Orthorhombic V2RhPt from first principles

The starting structure is a calculated one from the Alexandria database (agm003612167).

VASP relaxed the cell in r2SCAN, with PBE PAW potentials (V_sv, Rh_pv, Pt), a 500 eV cutoff, Gaussian smearing of 0.1 eV. That geometry also served for the hybrid HSE06 (VASP). A copy was also relaxed with PBEsol (GPAW).

Computing times, on virtual CPUs of a shared Intel Xeon server
Method | k-points | One run
r2SCAN (VASP) | 8×8×13 | not given
r2SCAN (GPAW) | 8×8×13 | 2.4 min on 8 CPUs
PBEsol (GPAW) | 8×8×13 | 1.9 min on 2 CPUs
TPSS (VASP) | 8×8×13 | not given
TM (VASP) | 8×8×13 | not given
HSE06 (VASP) | 8×8×12 | not given
RPA@r2SCAN (VASP) | n/a | not given
PBEsol+DMFT (w2dynamics) | 18×10×10 | not given
One run is the wall time to compute the 4-atom cell from scratch, at fixed geometry with those k-points, plus any analysis of its bands, orbitals and charges, which differs between methods. HSE06 (VASP) takes its exact exchange from every second k-point along each axis. The RPA's time for a cell covers about twenty starts of its program, on the primitive cell and several k-meshes, which count as one run. DMFT's k-points and times are for primitive cells, which can have fewer atoms, and one run covers its bands and all the iterations of its loop.

HSE06 tends to make a metal's bands too wide and its moments too large, so a GGA is often nearer to measurement. The density of states is a broadened average over interpolated bands, and can be 20% or more from the value at the Fermi level itself.

The crystal is orthorhombic (Cmmm). Its primitive cell in JSON:
{"lattice_angstrom": [[2.7023, -3.7681, 0.0], [2.7023, 3.7681, 0.0], [0.0, 0.0, 2.6976]], "species": ["V", "V", "Rh", "Pt"], "fractional": [[0.0, 0.5, 0.0], [0.5, 0.0, 0.0], [0.5, 0.5, 0.5], [0.0, 0.0, 0.5]]}

Formation energy (eV/atom): r2SCAN gives −0.524, PBEsol gives −0.480
Volume per atom (Å³): r2SCAN gives 13.73, PBEsol gives 13.56
Bulk modulus (GPa): r2SCAN gives 261, PBEsol gives 262
Density of states at E_F (states/eV per atom): r2SCAN gives 0.85, HSE06 gives 0.58, PBEsol gives 0.90
Shear modulus (GPa): r2SCAN gives 128, PBEsol gives 134
Debye temperature from elasticity (K): r2SCAN gives 451, PBEsol gives 460

It has no band gap in r2SCAN, and the states at the Fermi level are mainly V d. It has none in HSE06 either. Dynamical mean-field theory (PBEsol+DMFT in w2dynamics; U = 4.5 eV and J = 0.67 eV on Rh d; U = 4.9 eV and J = 0.64 eV on V d) describes the paramagnet at 600 K. Such results depend on U and J. The paramagnet is a Fermi liquid. It has a mass enhancement of 1.4 and no large unscreened d moment.

At 0 K, the machine-learned potential MACE-MPA-0 finds no imaginary vibration in a supercell of 64 atoms. The RPA's numerical error is about 5 meV per atom in a crystal with a clear gap and 15 in one without, or at times three times that, so it doesn't resolve smaller differences. In RPA@r2SCAN (VASP), at the r2SCAN geometry, this crystal's formation energy from the elements is −0.525 eV/atom.